Crystal record: LiZnN (P-43m)

This crystal was modelled from LiZnAs (F-43m) by replacing As by N, then rearranging the Li and Zn atoms into a pattern of space group P-43m.

The geometry is from LDA (VASP, 520 eV cutoff) under symmetry constraints. Single-point runs followed with the hybrid r2SCAN0 (VASP). Values from the machine-learned potential PET-OMat-S follow a separate relaxation.

Computing times, on virtual CPUs of a shared server
Method | k-points | One run
LDA (VASP) | 5×5×5 | not given
r2SCAN (Quantum ESPRESSO) | 5×5×5 | 3.9 min on 4 CPUs
r2SCAN0 (VASP) | 3×3×3 | not given
PET-OMat-S | n/a | under 1 s on 1 CPU
One run is the wall time to compute the 12-atom cell from scratch, at fixed geometry with those k-points, plus any analysis of its bands, orbitals and charges, which differs between methods.

The crystal is cubic (P-43m). Its primitive cell in JSON:
{"lattice_angstrom": [[0.0, 4.867, 0.0], [0.0, 0.0, 4.867], [4.867, 0.0, 0.0]], "species": ["Li", "Li", "Li", "Li", "Zn", "Zn", "Zn", "Zn", "N", "N", "N", "N"], "fractional": [[0.25, 0.25, 0.25], [0.25, 0.75, 0.75], [0.75, 0.25, 0.75], [0.25, 0.25, 0.75], [0.75, 0.75, 0.25], [0.75, 0.75, 0.75], [0.75, 0.25, 0.25], [0.25, 0.75, 0.25], [0.9982, 0.9982, 0.0018], [0.9982, 0.5018, 0.4982], [0.5018, 0.9982, 0.4982], [0.5018, 0.5018, 0.0018]]}

Property | LDA | r2SCAN0 | PET-OMat-S
Band gap (eV) | 1.07 | 3.21 | n/a
Formation energy (eV/atom) | −0.449 | n/a | −0.253
Volume per atom (Å³) | 9.61 | n/a | 10.35
Bulk modulus (GPa) | 121 | n/a | 99

In LDA the gap is direct in this ordered cell; the valence edge is mainly N p and Zn d; the conduction edge is mainly N s and Zn s. Local-orbital LDA in the program SIESTA disagrees on the formation energy, giving −0.604 eV/atom.

At 0 K, LDA finds no imaginary vibration at the zone centre. In LDA another ordering, of space group F-43m, lies 82 meV/atom lower.